Relaxed structures: VSn2Pt2S10

In VSn2Pt2S10, every Sn atom was replaced by Ti, Zr, Nb or Hf. Each began in the structure of VSn2Pt2S10, and the atoms and the lattice relaxed within its symmetry.

VSn2Pt2S10 (P-3m1), spin-polarized, relaxed in r2SCAN+D3(BJ) (VASP):
{"group": "P-3m1", "cell": {"a": 3.552, "c": 27.671}, "sites": [["Pt", "2c", 0, 0, 0.0903], ["S", "2d", "1/3", "2/3", 0.1348], ["S", "2d", "1/3", "2/3", 0.3483], ["S", "2d", "1/3", "2/3", 0.5469], ["S", "2d", "1/3", "2/3", 0.76], ["S", "2d", "1/3", "2/3", 0.9536], ["Sn", "2c", 0, 0, 0.2943], ["V", "1b", 0, 0, 0.5]]}

VTi2Pt2S10 (P-3m1), spin-polarized, relaxed in rev-vdW-DF2 (VASP):
{"group": "P-3m1", "cell": {"a": 3.45, "c": 27.156}, "sites": [["Pt", "2c", 0, 0, 0.0981], ["S", "2d", "1/3", "2/3", 0.146], ["S", "2d", "1/3", "2/3", 0.3496], ["S", "2d", "1/3", "2/3", 0.5496], ["S", "2d", "1/3", "2/3", 0.7536], ["S", "2d", "1/3", "2/3", 0.9497], ["Ti", "2c", 0, 0, 0.298], ["V", "1b", 0, 0, 0.5]]}

VZr2Pt2S10 (P-3m1), spin-polarized, relaxed in rev-vdW-DF2 (VASP):
{"group": "P-3m1", "cell": {"a": 3.557, "c": 27.07}, "sites": [["Pt", "2c", 0, 0, 0.0905], ["S", "2d", "1/3", "2/3", 0.1365], ["S", "2d", "1/3", "2/3", 0.3489], ["S", "2d", "1/3", "2/3", 0.5481], ["S", "2d", "1/3", "2/3", 0.7625], ["S", "2d", "1/3", "2/3", 0.9549], ["V", "1b", 0, 0, 0.5], ["Zr", "2c", 0, 0, 0.2934]]}

VNb2Pt2S10 (P-3m1), spin-polarized, relaxed in rev-vdW-DF2 (VASP):
{"group": "P-3m1", "cell": {"a": 3.429, "c": 27.802}, "sites": [["Nb", "2c", 0, 0, 0.2979], ["Pt", "2c", 0, 0, 0.0972], ["S", "2d", "1/3", "2/3", 0.1445], ["S", "2d", "1/3", "2/3", 0.3524], ["S", "2d", "1/3", "2/3", 0.5488], ["S", "2d", "1/3", "2/3", 0.7567], ["S", "2d", "1/3", "2/3", 0.95], ["V", "1b", 0, 0, 0.5]]}

VHf2Pt2S10 (P-3m1), spin-polarized, relaxed in rev-vdW-DF2 (VASP):
{"group": "P-3m1", "cell": {"a": 3.54, "c": 27.269}, "sites": [["Hf", "2c", 0, 0, 0.294], ["Pt", "2c", 0, 0, 0.0908], ["S", "2d", "1/3", "2/3", 0.1368], ["S", "2d", "1/3", "2/3", 0.3484], ["S", "2d", "1/3", "2/3", 0.548], ["S", "2d", "1/3", "2/3", 0.7608], ["S", "2d", "1/3", "2/3", 0.9546], ["V", "1b", 0, 0, 0.5]]}

VTi2Pt2S10 (P-3m1), held on the lattice of VSn2Pt2S10, spin-polarized, relaxed in r2SCAN+D3(BJ) (VASP):
{"group": "P-3m1", "cell": {"a": 3.552, "c": 27.671}, "sites": [["Pt", "2c", 0, 0, 0.0966], ["S", "2d", "1/3", "2/3", 0.1411], ["S", "2d", "1/3", "2/3", 0.3461], ["S", "2d", "1/3", "2/3", 0.547], ["S", "2d", "1/3", "2/3", 0.7514], ["S", "2d", "1/3", "2/3", 0.9477], ["Ti", "2c", 0, 0, 0.2975], ["V", "1b", 0, 0, 0.5]]}

VTi2Pt2S10 (P-3m1), held on the lattice of VSn2Pt2S10, spin-polarized, relaxed in rev-vdW-DF2 (VASP):
{"group": "P-3m1", "cell": {"a": 3.575, "c": 27.171}, "sites": [["Pt", "2c", 0, 0, 0.0951], ["S", "2d", "1/3", "2/3", 0.1407], ["S", "2d", "1/3", "2/3", 0.3457], ["S", "2d", "1/3", "2/3", 0.5478], ["S", "2d", "1/3", "2/3", 0.7539], ["S", "2d", "1/3", "2/3", 0.9501], ["Ti", "2c", 0, 0, 0.296], ["V", "1b", 0, 0, 0.5]]}
